Relaxed structures: HfRu

Films of HfRu with (110) faces were cut to different thicknesses. Each has the bulk's composition, and bare surfaces. The in-plane lattice was held at the bulk's, and all atoms relaxed.

The (110) surface of HfRu (Pm-3m), 4.5 Å film, relaxed in PBEsol (VASP):
4
Lattice="3.2026 0 0 0 4.5292 0 0 0 15.2646" pbc="T T F"
Hf 0 2.265 6.523
Ru 1.601 0 6.666
Ru 1.601 2.265 8.598
Hf 0 0 8.742
